Li2ScMnSe4 (P2/m)

The starting structure is a calculated one from the Alexandria database (agm004821982).

Method
We optimised the atoms and lattice with plane-wave r2SCAN in VASP, keeping the symmetry. For comparison we relaxed it with PBEsol (GPAW) and the machine-learned potential PET-OMat-S.

Computing times, on virtual CPUs of a shared Intel Xeon server
Method | k-points | One run
r2SCAN (VASP) | 6×10×6 | not given
r2SCAN (GPAW) | 6×10×6 | 12 min on 8 CPUs
PBEsol (GPAW) | 6×10×6 | 5.7 min on 8 CPUs
MGGAC (VASP) | 6×10×6 | not given
HSE06 (VASP) | 4×6×4 | not given
PET-OMat-S | n/a | under 1 s on 1 CPU
PBEsol+DMFT (w2dynamics) | 10×6×6 | not given
One run is the wall time to compute the 8-atom cell from scratch, at fixed geometry with those k-points, plus any analysis of its bands, orbitals and charges, which differs between methods. DMFT's k-points and times are for primitive cells, which can have fewer atoms, and one run covers its bands and all the iterations of its loop.

r2SCAN tends to overstate a metal's moments. The formation energy's elemental references include antiferromagnetic fcc Mn. The density of states is a broadened average over interpolated bands, and can be 20% or more from the value at the Fermi level itself. The spins were started parallel, and another order may lie lower.

Structure
The crystal is monoclinic (P2/m). Its primitive cell in extended XYZ format, in Å:
8
Lattice="6.5393 0 -0.0006 0 3.8062 0 -2.1633 0 6.3506" pbc="T T T"
Li 0 0 0
Li 3.27 1.903 0
Sc 2.188 0 3.175
Mn -1.082 1.903 3.175
Se -0.034 0 4.684
Se 4.41 0 1.666
Se 1.034 1.903 1.656
Se 3.342 1.903 4.694

Properties
Method | Formation energy (eV/atom) | Spin moment per atom (μB) | Volume per atom (Å³) | Density of states at E_F (states/eV per atom)
r2SCAN | −1.423 | 0.50 | 19.76 | 0.23
PBEsol | −1.141 | 0.50 | 19.04 | 0.22
PET-OMat-S | −1.158 | n/a | 19.92 | n/a

It has no band gap in r2SCAN, and the states at the Fermi level are mainly Se p and Mn d. OFR2 in the program VASP has no result, as it failed a test of convergence. Dynamical mean-field theory (PBEsol+DMFT in w2dynamics; U = 6 eV and J = 0.76 eV on Mn d; a static U of 3 eV on Se p) describes the paramagnet at 600 K. Such results depend on U and J, and some true Mott insulators stay metals. The paramagnet is a bad metal with frozen moments, and no quasiparticles at the Fermi level. It has unscreened d moments of up to 4.0 μB.

Stability
At 0 K, PET-OMat-S finds it unstable against strain.